Computed properties of AgScSSe (Cc)

AgScSSe was derived from AgGaSSe (Cc; itself made from AgGaS2 by substitution) by replacing Ga by Sc.

Structure relaxed by PBEsol in the program VASP. Also run on that structure: the hybrid PBEsol0 (VASP) and mBJ (VASP). Relaxed separately: the machine-learned potential PET-OMat-S.

Computing times, on virtual CPUs of a shared server
Method | k-points | One run
PBEsol (VASP) | 6×6×5 | 3.8 min on 1 CPU
mBJ (VASP) | 6×6×5 | 16 min on 2 CPUs
PBEsol0 (VASP) | 3×3×3 | 5.7 min on 6 CPUs
PET-OMat-S | n/a | under 1 s on 1 CPU
One run is the wall time to compute the 8-atom cell from scratch, at fixed geometry with those k-points, plus any analysis of its bands, orbitals and charges, which differs between methods.

The formation energy's elemental references include the S8 molecule.

data_AgScSSe
_symmetry_space_group_name_H-M 'Cc'
_symmetry_Int_Tables_number 9
_cell_length_a 8.17
_cell_length_b 8.18
_cell_length_c 7.202
_cell_angle_alpha 90
_cell_angle_beta 124.34
_cell_angle_gamma 90
loop_
_atom_site_label
_atom_site_fract_x
_atom_site_fract_y
_atom_site_fract_z
S1 0.1406 0.1165 0.2565
Sc1 0.2523 0.1191 0.0065
Se1 0.1317 0.6265 0.2562
Ag1 0.2724 0.6397 0.0058

Sc has 2 S at 2.43 to 2.44 and 2 Se at 2.56 Å; Ag has 2 S at 2.49 and 2 Se at 2.63 to 2.64 Å.

Property | Method and value
Band gap (eV) | PBEsol gives 1.55, PBEsol0 gives 3.20, mBJ gives 2.02
Formation energy (eV/atom) | PBEsol gives −1.013, PET-OMat-S gives −1.055
Volume per atom (Å³) | PBEsol gives 24.84, PET-OMat-S gives 26.26
Bulk modulus (GPa) | PET-OMat-S gives 51
Harmonic-mean electron mass (m_e) | PBEsol gives 0.891, mBJ gives 1.146

In PBEsol the gap is indirect; the valence edge is mainly Ag d, Se p and S p; the conduction edge is mainly Sc d.

At 0 K, PET-OMat-S finds no imaginary vibration in a supercell of 64 atoms.